CsRbSnCdI6 (Pm)

This crystal was built from Cs2SnGeI6 (P4/m; itself made from CsSnI3 by substitution) by replacing Ge by Cd, then making a 2 + 2 superlattice of Cs and Rb (100) planes.

How was it computed?
Structure relaxed by PBE in the program GPAW. Also run on that structure: mBJ (VASP).

Computing times, on virtual CPUs of a shared server
Method | k-points | One run
PBE (GPAW) | 3×3×1 | 4.8 min on 4 CPUs
mBJ (VASP) | 3×3×1 | not given
One run is the wall time to compute the 20-atom cell from scratch, at fixed geometry with those k-points, plus any analysis of its bands, orbitals and charges, which differs between methods.

A machine-learned potential finds that this structure, once disturbed, distorts and gains at least 16 meV per atom. Spin-orbit coupling is left out of the properties listed below, though the crystal holds I. The formation energy's elemental references include the I2 molecule.

Where are the atoms?
The crystal is monoclinic (Pm). Its primitive cell in fractional coordinates:
a, b, c = 6.266, 8.532, 17.031 Å; α, β, γ = 89.98°, 90°, 90°
Cd 0.5 0.001 0.9974
Cd 0.5 0.0052 0.5059
Sn 0.5 0.5048 0.7565
Sn 0.5 0.5054 0.2417
I 0.5 0.7104 0.5933
I 0.5 0.6827 0.0854
I 0.5 0.193 0.6569
I 0.5 0.1697 0.1461
I 0 0.5107 0.7543
I 0 0.4952 0.2435
I 0 0.0056 0.9948
I 0 0.0003 0.5048
I 0.5 0.322 0.9118
I 0.5 0.2773 0.4025
I 0.5 0.8387 0.8462
I 0.5 0.7933 0.3501
Rb 0 0.4763 0.0066
Rb 0 0.9953 0.7448
Cs 0 0.5032 0.4964
Cs 0 0.01 0.2611

What does the calculation predict?
Band gap (eV): PBE gives 0.85, mBJ gives 1.44
Formation energy (eV/atom): PBE gives −1.072
Volume per atom (Å³): PBE gives 45.52
Harmonic-mean hole mass (m_e): PBE gives 0.31

In PBE the gap is indirect; the valence edge is mainly I p and Sn s; the conduction edge is mainly Cd s and I p.

What is known of its stability?
At 0 K, the machine-learned potential PET-OMat-S finds it unstable, with imaginary vibration at the zone centre (down to 44i cm⁻¹).